Relaxed structures: SrCl2

In SrCl2, every Sr atom was replaced by Ca, Ba or Pb. Each began in the structure of SrCl2, and the atoms and the lattice relaxed within its symmetry.

BaCl2 (Fm-3m), relaxed in r2SCAN (GPAW):
{"group": "Fm-3m", "cell": {"a": 7.355}, "sites": [["Ba", "4a", 0, 0, 0], ["Cl", "8c", 0.25, 0.25, 0.25]]}

BaCl2 (Fm-3m), held on the lattice of SrCl2, relaxed in PBE (GPAW):
{"group": "Fm-3m", "cell": {"a": 7.047}, "sites": [["Ba", "4a", 0, 0, 0], ["Cl", "8c", 0.25, 0.25, 0.25]]}

BaCl2 (Fm-3m), held on the lattice of SrCl2, relaxed in r2SCAN (GPAW):
{"group": "Fm-3m", "cell": {"a": 6.991}, "sites": [["Ba", "4a", 0, 0, 0], ["Cl", "8c", 0.25, 0.25, 0.25]]}
